Relaxed structures: BaMo2As2

In BaMo2As2, every Mo atom was replaced by Mn or Ni. Each began in the structure of BaMo2As2, and the atoms and the lattice relaxed within its symmetry.

BaNi2As2 (I4/mmm), relaxed in PBE (VASP):
{"group": "I4/mmm", "cell": {"a": 4.146, "c": 11.845}, "sites": [["As", "4e", 0, 0, 0.3463], ["Ba", "2a", 0, 0, 0], ["Ni", "4d", 0, 0.5, 0.25]]}

BaNi2As2 (I4/mmm), held on the lattice of BaMo2As2, relaxed in PBE (VASP):
{"group": "I4/mmm", "cell": {"a": 3.928, "c": 14.536}, "sites": [["As", "4e", 0, 0, 0.3443], ["Ba", "2a", 0, 0, 0], ["Ni", "4d", 0, 0.5, 0.25]]}
